Relaxed structures: WVO4

The amount of Nb in WVO4 was varied, by putting it in place of one W atom in cells of 48 and 24 atoms. In each cell the atoms and the lattice relaxed.

Nb substituting for W in WVO4 (P-421m), 12.5% Nb, spin-polarized, relaxed in r2SCAN:
{"group": "Fmm2", "cell": {"a": 13.215, "b": 13.218, "c": 11.953}, "sites": [["Nb", "4a", 0, 0, 0.8227], ["O", "8c", 0, 0.1492, 0.3059], ["O", "8c", 0, 0.1497, 0.5691], ["O", "8c", 0, 0.1497, 0.0698], ["O", "8c", 0, 0.1521, 0.8056], ["O", "8d", 0.0997, 0, 0.4303], ["O", "8d", 0.1012, 0, 0.936], ["O", "8d", 0.1017, 0, 0.1945], ["O", "8d", 0.1021, 0, 0.6896], ["O", "16e", 0.1494, 0.2498, 0.1934], ["O", "16e", 0.1501, 0.2495, 0.4303], ["O", "16e", 0.2494, 0.1006, 0.8062], ["O", "16e", 0.2498, 0.1003, 0.0693], ["V", "4a", 0, 0, 0.064], ["V", "4a", 0, 0, 0.5609], ["V", "8b", 0.25, 0.25, 0.061], ["V", "8c", 0, 0.2496, 0.4386], ["V", "8d", 0.2491, 0, 0.4389], ["W", "4a", 0, 0, 0.317], ["W", "8b", 0.25, 0.25, 0.3179], ["W", "8c", 0, 0.2496, 0.6815], ["W", "8d", 0.2478, 0, 0.6807]]}

Nb substituting for W in WVO4 (P-421m), 12.5% Nb, spin-polarized, relaxed in PBEsol (doubtful):
{"group": "Fmm2", "cell": {"a": 13.286, "b": 13.307, "c": 11.221}, "sites": [["Nb", "4a", 0, 0, 0.8158], ["O", "8c", 0, 0.1396, 0.5666], ["O", "8c", 0, 0.1423, 0.0616], ["O", "8c", 0, 0.1465, 0.3107], ["O", "8c", 0, 0.152, 0.8137], ["O", "8d", 0.1028, 0, 0.1902], ["O", "8d", 0.1035, 0, 0.6834], ["O", "8d", 0.1047, 0, 0.9387], ["O", "8d", 0.1107, 0, 0.4383], ["O", "16e", 0.1401, 0.2476, 0.4342], ["O", "16e", 0.1483, 0.2496, 0.1858], ["O", "16e", 0.2483, 0.1017, 0.8132], ["O", "16e", 0.2486, 0.11, 0.0638], ["V", "4a", 0, 0, 0.0615], ["V", "4a", 0, 0, 0.5457], ["V", "8b", 0.25, 0.25, 0.0446], ["V", "8c", 0, 0.2488, 0.4545], ["V", "8d", 0.2466, 0, 0.9528], ["W", "4a", 0, 0, 0.3251], ["W", "8b", 0.25, 0.25, 0.3202], ["W", "8c", 0, 0.2496, 0.6793], ["W", "8d", 0.25, 0, 0.1773]]}

Nb substituting for W in WVO4 (P-421m), 25% Nb, spin-polarized, relaxed in r2SCAN:
24
Lattice="-4.6715 4.6715 0 -4.677 -4.677 0 4.6743 0.0027 5.98" pbc="T T T"
V -4.676 -2.34 0.725
V -4.673 2.334 0.733
O -3.285 -3.73 0.773
O -6.066 -0.949 0.773
O -1.404 -0.934 0.833
O -3.27 0.932 0.833
Nb -7.011 -0.004 2.151
W -2.337 -0.001 2.175
O -3.738 -1.402 2.315
O -5.591 1.416 2.326
O -0.937 1.399 2.315
O -3.755 3.253 2.326
O -1.397 -0.942 3.664
O -3.277 0.939 3.664
O 1.379 0.959 3.714
O -1.377 3.715 3.714
W -0.001 -2.337 3.809
W 0.001 2.337 3.827
O -0.938 -3.274 5.15
O 0.936 -1.4 5.15
O -3.734 -1.398 5.154
V -2.337 -0.001 5.237
V 2.337 0.001 5.245
O -0.94 1.396 5.154

Nb substituting for W in WVO4 (P-421m), 25% Nb, spin-polarized, relaxed in PBEsol (doubtful):
24
Lattice="-4.6937 4.6937 0 -4.716 -4.716 0 4.7049 0.0112 5.6406" pbc="T T T"
V -4.71 -2.364 0.531
V -4.699 2.341 0.518
O -3.357 -3.717 0.697
O -6.064 -1.01 0.697
O -1.322 -1.036 0.721
O -3.382 1.024 0.721
W -2.352 -0.006 1.989
O -3.744 -1.397 2.119
Nb -7.057 -0.017 2.063
O -5.634 1.407 2.133
O -0.961 1.386 2.119
O -3.765 3.276 2.133
O -1.392 -0.966 3.512
O -3.313 0.955 3.512
W -0.006 -2.352 3.63
O 1.382 0.976 3.575
W 0.006 2.352 3.637
O -1.371 3.729 3.575
O -1.039 -3.386 4.921
O -3.689 -1.342 4.936
O 1.028 -1.319 4.921
O -1.016 1.331 4.936
V -2.352 -0.006 4.966
V 2.352 0.006 5.125
